Relaxed structures: K4H3F

Hydrostatic pressure was applied to K4H3F. The atoms and the lattice relaxed at each pressure.

K4H3F (I4/mmm), relaxed in WC (Quantum ESPRESSO):
{"group": "I4/mmm", "cell": {"a": 5.485, "c": 11.009}, "sites": [["F", "2b", 0, 0, 0.5], ["H", "2a", 0, 0, 0], ["H", "4d", 0, 0.5, 0.25], ["K", "4c", 0, 0.5, 0], ["K", "4e", 0, 0, 0.2598]]}

K4H3F (I4/mmm), relaxed in r2SCAN+D3(BJ) (our DFT code):
{"group": "I4/mmm", "cell": {"a": 5.489, "c": 11.029}, "sites": [["F", "2b", 0, 0, 0.5], ["H", "2a", 0, 0, 0], ["H", "4d", 0, 0.5, 0.25], ["K", "4c", 0, 0.5, 0], ["K", "4e", 0, 0, 0.2603]]}

K4H3F (I4/mmm), at 1.5 GPa, relaxed in r2SCAN (our DFT code):
{"group": "I4/mmm", "cell": {"a": 5.41, "c": 10.864}, "sites": [["F", "2b", 0, 0, 0.5], ["H", "2a", 0, 0, 0], ["H", "4d", 0, 0.5, 0.25], ["K", "4c", 0, 0.5, 0], ["K", "4e", 0, 0, 0.2587]]}

K4H3F (I4/mmm), at 1.5 GPa, relaxed in PBEsol (our DFT code):
{"group": "I4/mmm", "cell": {"a": 5.373, "c": 10.781}, "sites": [["F", "2b", 0, 0, 0.5], ["H", "2a", 0, 0, 0], ["H", "4d", 0, 0.5, 0.25], ["K", "4c", 0, 0.5, 0], ["K", "4e", 0, 0, 0.258]]}

K4H3F (I4/mmm), at 1.5 GPa, relaxed in WC (Quantum ESPRESSO):
{"group": "I4/mmm", "cell": {"a": 5.357, "c": 10.747}, "sites": [["F", "2b", 0, 0, 0.5], ["H", "2a", 0, 0, 0], ["H", "4d", 0, 0.5, 0.25], ["K", "4c", 0, 0.5, 0], ["K", "4e", 0, 0, 0.2574]]}

K4H3F (I4/mmm), at 1.5 GPa, relaxed in r2SCAN+D3(BJ) (our DFT code):
{"group": "I4/mmm", "cell": {"a": 5.368, "c": 10.775}, "sites": [["F", "2b", 0, 0, 0.5], ["H", "2a", 0, 0, 0], ["H", "4d", 0, 0.5, 0.25], ["K", "4c", 0, 0.5, 0], ["K", "4e", 0, 0, 0.2579]]}

K4H3F (I4/mmm), at 3 GPa, relaxed in r2SCAN (our DFT code):
{"group": "I4/mmm", "cell": {"a": 5.312, "c": 10.658}, "sites": [["F", "2b", 0, 0, 0.5], ["H", "2a", 0, 0, 0], ["H", "4d", 0, 0.5, 0.25], ["K", "4c", 0, 0.5, 0], ["K", "4e", 0, 0, 0.2568]]}

K4H3F (I4/mmm), at 3 GPa, relaxed in PBEsol (our DFT code):
{"group": "I4/mmm", "cell": {"a": 5.274, "c": 10.577}, "sites": [["F", "2b", 0, 0, 0.5], ["H", "2a", 0, 0, 0], ["H", "4d", 0, 0.5, 0.25], ["K", "4c", 0, 0.5, 0], ["K", "4e", 0, 0, 0.2561]]}

K4H3F (I4/mmm), at 3 GPa, relaxed in WC (Quantum ESPRESSO):
{"group": "I4/mmm", "cell": {"a": 5.26, "c": 10.545}, "sites": [["F", "2b", 0, 0, 0.5], ["H", "2a", 0, 0, 0], ["H", "4d", 0, 0.5, 0.25], ["K", "4c", 0, 0.5, 0], ["K", "4e", 0, 0, 0.2555]]}

K4H3F (I4/mmm), at 3 GPa, relaxed in r2SCAN+D3(BJ) (our DFT code):
{"group": "I4/mmm", "cell": {"a": 5.274, "c": 10.579}, "sites": [["F", "2b", 0, 0, 0.5], ["H", "2a", 0, 0, 0], ["H", "4d", 0, 0.5, 0.25], ["K", "4c", 0, 0.5, 0], ["K", "4e", 0, 0, 0.2561]]}

K4H3F (I4/mmm), at 6 GPa, relaxed in r2SCAN (our DFT code):
{"group": "I4/mmm", "cell": {"a": 5.164, "c": 10.348}, "sites": [["F", "2b", 0, 0, 0.5], ["H", "2a", 0, 0, 0], ["H", "4d", 0, 0.5, 0.25], ["K", "4c", 0, 0.5, 0], ["K", "4e", 0, 0, 0.2539]]}

K4H3F (I4/mmm), at 6 GPa, relaxed in PBEsol (our DFT code):
{"group": "I4/mmm", "cell": {"a": 5.127, "c": 10.27}, "sites": [["F", "2b", 0, 0, 0.5], ["H", "2a", 0, 0, 0], ["H", "4d", 0, 0.5, 0.25], ["K", "4c", 0, 0.5, 0], ["K", "4e", 0, 0, 0.2533]]}

K4H3F (I4/mmm), at 6 GPa, relaxed in WC (Quantum ESPRESSO):
{"group": "I4/mmm", "cell": {"a": 5.114, "c": 10.242}, "sites": [["F", "2b", 0, 0, 0.5], ["H", "2a", 0, 0, 0], ["H", "4d", 0, 0.5, 0.25], ["K", "4c", 0, 0.5, 0], ["K", "4e", 0, 0, 0.2528]]}

K4H3F (I4/mmm), at 6 GPa, relaxed in r2SCAN+D3(BJ) (our DFT code):
{"group": "I4/mmm", "cell": {"a": 5.132, "c": 10.281}, "sites": [["F", "2b", 0, 0, 0.5], ["H", "2a", 0, 0, 0], ["H", "4d", 0, 0.5, 0.25], ["K", "4c", 0, 0.5, 0], ["K", "4e", 0, 0, 0.2533]]}
